Computed properties of HfTiCo2W2 (Imm2)

This crystal was built from HfTiNi4 (F-43m) by replacing 50% of the Ni by W in an ordered pattern, then replacing Ni by Co.

The geometry is from r2SCAN (our DFT code, 500 eV cutoff) under symmetry constraints. Values from the hybrid HSE06 (our DFT code), PBEsol (our DFT code) and the machine-learned potential PET-OMat-S follow a separate relaxation.

Computing times, on virtual CPUs of a shared AMD EPYC server
Method | k-points | One run
r2SCAN (our DFT code) | 9×9×9 | 2.1 min on 1 CPU
PBEsol (our DFT code) | 9×9×9 | 81 s on 1 CPU
TASK (VASP) | 9×9×9 | not given
r2SCAN+rVV10 (our DFT code) | 9×9×9 | 79 s on 1 CPU
HSE06 (our DFT code) | 7×7×7 | 72 s on 4 CPUs
PET-OMat-S | n/a | under 1 s on 1 CPU
One run is the wall time to compute the 6-atom cell from scratch, at fixed geometry with those k-points, plus any analysis of its bands, orbitals and charges, which differs between methods.

The properties listed below are for a state with no moment on Co. HSE06 tends to make a metal's bands too wide and its moments too large, so a GGA is often nearer to measurement. The density of states is a broadened average over interpolated bands, and can be 20% or more from the value at the Fermi level itself.

The crystal is orthorhombic (Imm2). Its primitive cell in JSON:
{"lattice_angstrom": [[0.0, 3.5621, 3.5621], [3.5464, -0.0162, 3.5783], [3.5464, 3.5783, -0.0162]], "species": ["Ti", "Co", "Co", "W", "W", "Hf"], "fractional": [[0.755, 0.745, 0.745], [0.3737, 0.8762, 0.3764], [0.3737, 0.3764, 0.8762], [0.3742, 0.3765, 0.3765], [0.8728, 0.3765, 0.3765], [0.0007, 0.9993, 0.9993]]}

At 0 K, r2SCAN finds no imaginary vibration at the zone centre.

Property | r2SCAN | HSE06 | PBEsol | PET-OMat-S
Formation energy (eV/atom) | −0.029 | 0.167 | −0.135 | −0.128
Volume per atom (Å³) | 15.14 | 15.09 | 14.89 | 15.39
Bulk modulus (GPa) | n/a | 220 | 222 | 203
Density of states at E_F (states/eV per atom) | 1.13 | 0.67 | 1.24 | n/a
Shear modulus (GPa) | n/a | 88 | 81 | 77
Debye temperature from elasticity (K) | n/a | 350 | 336 | 328

It has no band gap in r2SCAN, and the states at the Fermi level are mainly Co d, W d and Ti d. It has none in HSE06 either.